VNi4ZnO8 (F-43m)

The starting structure is that of MnZnFe4O8 (F-43m), with Mn replaced by V, and Fe replaced by Ni.

VASP relaxed the atoms and the lattice in PBE+U, with PBE PAW potentials (O, V_pv, Ni_pv, Zn), a 520 eV cutoff, Gaussian smearing of 0.05 eV, U = 3.25 eV on V d, U = 6.2 eV on Ni d and 5×5×5 k-points along the computed cell's own vectors. r2SCAN was run once at that geometry, with no U, from the same starting spins. The spins are collinear and spin–orbit coupling is left out, so no moment has an orbital part. An atom's moment is the part within a sphere round it, so the atoms' moments needn't add up to the cell's. In a test, such moments on V to Ni lay typically 0.2 to 0.4 μB from measured ordered moments. In a test, a search of spin orders like the one below ended with antiparallel spins for three in four known antiferromagnets, and with parallel ones for seven in eight ferromagnets.

Computing times, on virtual CPUs of a shared Intel Xeon server
Method | k-points | Work | Runs | Total CPU time
PBE+U (VASP) | 5×5×5 | 1 cell of 14 atoms, relaxed | 12 | 4.9 h
r2SCAN (VASP) | 5×5×5 | 1 cell of 14 atoms, fixed geometry | 1 | 9.9 min
A total includes any relaxation, mostly from another method's geometry, and further runs for band edges, spin states, other properties or references, whose cells and meshes can differ.

In a metal, r2SCAN tends to overstate moments. The PBE+U formation energy is against the pure elements, each relaxed by the same method but with no U on V or Ni. It includes the fitted corrections of Wang et al. (2021) that the Materials Project uses: −0.687 eV for each O, −1.700 eV for each V and −2.541 eV for each Ni. In a test on known compounds, such values lay typically 0.05 eV per atom from measured enthalpies, and over 0.18 in one case of ten. It doesn't show whether the crystal is stable against other compounds.

Net spin moment of the 14-atom cell: PBE+U gives 7.00 μB, r2SCAN gives 7.00 μB
Formation energy: PBE+U gives −1.534 eV/atom
Volume: PBE+U gives 10.57 Å³ per atom

In PBE+U the state given has parallel spins, and no gap or one of under 0.1 eV. Its spins started with sizes of 3 μB on V and 1 μB on Ni. The crystal was first relaxed from a start with parallel spins, and two other patterns of signs were then tried at that geometry. The first state is the one given. The nearest other had antiparallel spins that cancel, and lay 25 meV per atom of Ni above it. An order that wasn't tried may lie lower. The relaxation kept the symmetry of the atoms and their starting spins. Any distortions of under 0.02 Å were then averaged out.

The crystal is cubic, F-43m (No. 216), with a = 8.397 Å. These and the sites are of the conventional cell, and the computed one has 14 atoms.

Element | Site | Position | Spin moment in PBE+U (μB) | Spin moment in r2SCAN (μB)
O | 16e | 0.1222, 0.1222, 0.1222 | 0.00 | 0.02
O | 16e | 0.1164, 0.1164, 0.6164 | −0.02 | 0.12
V | 4a | 0, 0, 0 | 0.30 | 0.34
Ni | 16e | 0.1211, 0.1211, 0.3789 | 1.70 | 1.47
Zn | 4d | 1/4, 1/4, 3/4 | −0.04 | 0.02